Relaxed structures: La3Al11

The amount of Hf in La3Al11 was varied, by putting it in place of one La atom (site 1 of 2) in cells of 42 and 28 atoms. In each cell the atoms and the lattice relaxed.

Hf substituting for La (site 1 of 2) in La3Al11 (Immm), 11.1% Hf, relaxed in r2SCAN (VASP):
{"group": "Immm", "cell": {"a": 9.939, "b": 12.956, "c": 13.367}, "sites": [["Al", "2a", 0, 0, 0], ["Al", "4f", 0.2146, 0, 0.5], ["Al", "4i", 0, 0, 0.3357], ["Al", "8m", 0.2098, 0, 0.1724], ["Al", "8n", 0.1364, 0.3307, 0], ["Al", "8n", 0.2331, 0.1216, 0], ["Al", "16o", 0.1317, 0.3392, 0.3347], ["Al", "16o", 0.226, 0.1368, 0.3339], ["Hf", "2b", 0, 0.5, 0.5], ["La", "4h", 0, 0.1888, 0.5], ["La", "4j", 0, 0.5, 0.1649], ["La", "8l", 0, 0.1851, 0.166]]}

Hf substituting for La (site 1 of 2) in La3Al11 (Immm), 11.1% Hf, relaxed in PBEsol (VASP):
{"group": "Immm", "cell": {"a": 9.936, "b": 12.836, "c": 13.293}, "sites": [["Al", "2a", 0, 0, 0], ["Al", "4f", 0.2123, 0, 0.5], ["Al", "4i", 0, 0, 0.336], ["Al", "8m", 0.2054, 0, 0.1722], ["Al", "8n", 0.1346, 0.3317, 0], ["Al", "8n", 0.2316, 0.1249, 0], ["Al", "16o", 0.1304, 0.3409, 0.3349], ["Al", "16o", 0.226, 0.1391, 0.3337], ["Hf", "2b", 0, 0.5, 0.5], ["La", "4h", 0, 0.1888, 0.5], ["La", "4j", 0, 0.5, 0.1647], ["La", "8l", 0, 0.1859, 0.1665]]}

Hf substituting for La (site 1 of 2) in La3Al11 (Immm), 16.7% Hf, relaxed in r2SCAN (VASP):
{"group": "C2/m", "cell": {"a": 13.667, "b": 9.875, "c": 8.904, "beta": 109.1}, "sites": [["Al", "2a", 0, 0, 0], ["Al", "2c", 0, 0, 0.5], ["Al", "8j", 0.0005, 0.2101, 0.243], ["Al", "8j", 0.1221, 0.2322, 0.5605], ["Al", "8j", 0.1365, 0.2268, 0.0685], ["Al", "8j", 0.1614, 0.3677, 0.8269], ["Al", "8j", 0.164, 0.3667, 0.3354], ["Hf", "2d", 0, 0.5, 0.5], ["La", "2b", 0, 0.5, 0], ["La", "4i", 0.1868, 0, 0.3468], ["La", "4i", 0.1872, 0, 0.84]]}

Hf substituting for La (site 1 of 2) in La3Al11 (Immm), 16.7% Hf, relaxed in PBEsol (VASP):
{"group": "C2/m", "cell": {"a": 13.545, "b": 9.882, "c": 8.854, "beta": 109.2}, "sites": [["Al", "2a", 0, 0, 0], ["Al", "2c", 0, 0, 0.5], ["Al", "8j", 0.0007, 0.2062, 0.2435], ["Al", "8j", 0.126, 0.2304, 0.5625], ["Al", "8j", 0.1388, 0.2268, 0.0694], ["Al", "8j", 0.1596, 0.3691, 0.8257], ["Al", "8j", 0.163, 0.3679, 0.3348], ["Hf", "2d", 0, 0.5, 0.5], ["La", "2b", 0, 0.5, 0], ["La", "4i", 0.1874, 0, 0.3464], ["La", "4i", 0.188, 0, 0.8411]]}
